Crystal record: CrWO5 (P4/n)

The starting structure is that of VMoO5 (P4/n), with V replaced by Cr, and Mo replaced by W.

VASP relaxed the atoms and the lattice in PBE+U, with PBE PAW potentials (O, Cr_pv, W_sv), a 520 eV cutoff, Gaussian smearing of 0.05 eV, U = 3.7 eV on Cr d, U = 6.2 eV on W d and 3×3×6 k-points along the computed cell's own vectors. r2SCAN was run once at that geometry, with no U, from the same starting spins. Its potential for Cr has the 3p shell in the core. The spins are collinear and spin–orbit coupling is left out, so no moment has an orbital part. An atom's moment is the part within a sphere round it, so the atoms' moments needn't add up to the cell's. In a test, such moments on V to Ni lay typically 0.2 to 0.4 μB from measured ordered moments. In a test, a search of spin orders like the one below ended with antiparallel spins for three in four known antiferromagnets, and with parallel ones for seven in eight ferromagnets.

Computing times, on virtual CPUs of a shared server
Method | k-points | Work | Runs | Total CPU time
PBE+U (VASP) | 3×3×6 | 1 cell of 14 atoms, relaxed | 12 | 2.8 h
r2SCAN (VASP) | 3×3×6 | 1 cell of 14 atoms, fixed geometry | 1 | 8.5 min
A total includes any relaxation, mostly from another method's geometry, and further runs for band edges, spin states, other properties or references, whose cells and meshes can differ.

A machine-learned potential finds that the relaxed structure, once disturbed, distorts and gains about 8 meV per atom or more. In a metal, r2SCAN tends to overstate moments. The PBE+U formation energy is against the pure elements, each relaxed by the same method but with no U on Cr or W. It includes the fitted corrections of Wang et al. (2021) that the Materials Project uses: −0.687 eV for each O, −1.999 eV for each Cr and −4.438 eV for each W. In a test on known compounds, such values lay typically 0.05 eV per atom from measured enthalpies, and over 0.18 in one case of ten. It doesn't show whether the crystal is stable against other compounds.

Property | Method and value
Net spin moment of the 14-atom cell | PBE+U gives 4.00 μB, r2SCAN gives 4.00 μB
Formation energy | PBE+U gives −1.939 eV/atom
Volume | PBE+U gives 12.99 Å³ per atom

In PBE+U the state given has antiparallel spins that don't cancel, and no gap or one of under 0.1 eV. Its spins started with sizes of 4 μB on Cr and 0.6 μB on W. The crystal was first relaxed from a start with parallel spins, and two other patterns of signs were then tried at that geometry. The first state is the one given. The nearest other had antiparallel spins that cancel, and lay within 1 meV per atom of Cr of it, above or below. So small a difference leaves the true order open. The relaxation kept the symmetry of the atoms and their starting spins. Any distortions of under 0.02 Å were then averaged out.

The crystal is tetragonal (P4/n). Its 14-atom cell in extended XYZ format, in Å:
14
Lattice="6.9847 0 0 0 6.9847 0 0 0 3.7287" pbc="T T T"
O 5.473 6.722 0.89
O 3.229 5.004 0.89
O 3.755 1.98 0.89
O 1.512 0.263 0.89
O 3.492 0 2.762
O 0 3.492 0.966
O 1.98 3.229 2.838
O 6.722 1.512 2.838
O 0.263 5.473 2.838
O 5.004 3.755 2.838
Cr 3.492 0 0.897
Cr 0 3.492 2.831
W 0 0 1.864
W 3.492 3.492 1.864

Spin moments in μB, in the same order of atoms:
PBE+U: −0.02 −0.02 −0.02 −0.02 −0.46 −0.46 −0.02 −0.02 −0.02 −0.02 2.48 2.48 0.05 0.05
r2SCAN: 0.00 0.00 0.00 0.00 −0.36 −0.36 0.00 0.00 0.00 0.00 2.28 2.28 0.04 0.04